Crystal record: Ir2Cu2SO5 (Cm)

This crystal was derived from CoCuO3 (C2/m) by replacing Co by Ir, then replacing 16.7% of the O by S in an ordered pattern.

VASP relaxed the cell in r2SCAN, with PBE PAW potentials (O, S, Cu, Ir), a 520 eV cutoff, Gaussian smearing of 0.1 eV. A copy was also relaxed with the machine-learned potential SevenNet-l3i5.

Computing times, on virtual CPUs of a shared Intel Xeon server
Method | k-points | One run
r2SCAN (VASP) | 8×8×7 | not given
HSE06 (VASP) | 5×5×4 | not given
SevenNet-l3i5 | n/a | under 1 s on 1 CPU
PBEsol+DMFT (w2dynamics) | 8×8×6 | 19 min on 8 CPUs
One run is the wall time to compute the 10-atom cell from scratch, at fixed geometry with those k-points, plus any analysis of its bands, orbitals and charges, which differs between methods. DMFT's k-points and times are for primitive cells, which can have fewer atoms, and one run covers its bands and all the iterations of its loop.

The formation energy's elemental references include the S8 molecule. The density of states is a broadened average over interpolated bands, and can be 20% or more from the value at the Fermi level itself.

The crystal is monoclinic (Cm). Its primitive cell in fractional coordinates:
a, b, c = 5.071, 5.071, 5.919 Å; α, β, γ = 102.67°, 102.67°, 115.47°
S 0.2173 0.2173 0.7113
O 0.7528 0.7528 0.2586
O 0.9236 0.5847 0.8292
O 0.096 0.4497 0.1972
O 0.4497 0.096 0.1972
O 0.5847 0.9236 0.8292
Ir 0.6659 0.3532 0.0102
Ir 0.3532 0.6659 0.0102
Cu 0.1785 0.1785 0.3387
Cu 0.7783 0.7783 0.6183

Property | Method and value
Formation energy (eV/atom) | r2SCAN gives −0.621, SevenNet-l3i5 gives −0.489
Volume per atom (Å³) | r2SCAN gives 12.53, SevenNet-l3i5 gives 12.90
Bulk modulus (GPa) | SevenNet-l3i5 gives 85
Density of states within 0.4 eV of E_F (states/eV per atom) | r2SCAN gives 0.55

It has no band gap in r2SCAN, and the states at the Fermi level are mainly Ir d, Cu d and O p. Dynamical mean-field theory (PBEsol+DMFT in w2dynamics; U = 9.4 eV and J = 0.98 eV on Cu d; a static U of 8 eV on O p and 3 eV on S p) describes the paramagnet at 600 K. Such results depend on U and J, and some true Mott insulators stay metals. The paramagnet is a Fermi liquid. It has a mass enhancement of 1.0 and no large unscreened d moment.

At 0 K, SevenNet-l3i5 finds no imaginary vibration in a supercell of 80 atoms.